Relaxed structures: TiRh6Au2

In TiRh6Au2, every Ti atom was replaced by Zr, Hf or Ta. Each began in the structure of TiRh6Au2, and the atoms and the lattice relaxed within its symmetry.

TiRh6Au2 (Immm), relaxed in PBEsol (GPAW):
{"group": "Immm", "cell": {"a": 3.845, "b": 8.235, "c": 8.241}, "sites": [["Au", "4i", 0, 0, 0.3322], ["Rh", "4g", 0, 0.3182, 0], ["Rh", "8l", 0, 0.3375, 0.3383], ["Ti", "2a", 0, 0, 0]]}

TiRh6Au2 (Immm), relaxed in SOGGA (VASP):
{"group": "Immm", "cell": {"a": 3.816, "b": 8.168, "c": 8.179}, "sites": [["Au", "4i", 0, 0, 0.3321], ["Rh", "4g", 0, 0.3201, 0], ["Rh", "8l", 0, 0.337, 0.3378], ["Ti", "2a", 0, 0, 0]]}

ZrRh6Au2 (Immm), relaxed in PBEsol (GPAW):
{"group": "Immm", "cell": {"a": 3.877, "b": 8.345, "c": 8.37}, "sites": [["Au", "4g", 0, 0.3348, 0], ["Rh", "4i", 0, 0, 0.322], ["Rh", "8l", 0, 0.3338, 0.3331], ["Zr", "2a", 0, 0, 0]]}

ZrRh6Au2 (Immm), relaxed in SOGGA (VASP):
{"group": "Immm", "cell": {"a": 3.849, "b": 8.289, "c": 8.302}, "sites": [["Au", "4g", 0, 0.335, 0], ["Rh", "4i", 0, 0, 0.3238], ["Rh", "8l", 0, 0.3333, 0.3327], ["Zr", "2a", 0, 0, 0]]}

HfRh6Au2 (Immm), relaxed in PBEsol (GPAW):
{"group": "Immm", "cell": {"a": 3.872, "b": 8.339, "c": 8.364}, "sites": [["Au", "4g", 0, 0.3345, 0], ["Hf", "2a", 0, 0, 0], ["Rh", "4i", 0, 0, 0.3218], ["Rh", "8l", 0, 0.3342, 0.3335]]}

HfRh6Au2 (Immm), relaxed in SOGGA (VASP):
{"group": "Immm", "cell": {"a": 3.843, "b": 8.274, "c": 8.285}, "sites": [["Au", "4g", 0, 0.3344, 0], ["Hf", "2a", 0, 0, 0], ["Rh", "4i", 0, 0, 0.3233], ["Rh", "8l", 0, 0.334, 0.3335]]}

TaRh6Au2 (Immm), relaxed in PBEsol (GPAW):
{"group": "Immm", "cell": {"a": 3.857, "b": 8.3, "c": 8.3}, "sites": [["Au", "4g", 0, 0.3338, 0], ["Rh", "4i", 0, 0, 0.3206], ["Rh", "8l", 0, 0.338, 0.3376], ["Ta", "2a", 0, 0, 0]]}

TaRh6Au2 (Immm), relaxed in SOGGA (VASP):
{"group": "Immm", "cell": {"a": 3.828, "b": 8.234, "c": 8.236}, "sites": [["Au", "4i", 0, 0, 0.3337], ["Rh", "4g", 0, 0.3222, 0], ["Rh", "8l", 0, 0.337, 0.3374], ["Ta", "2a", 0, 0, 0]]}
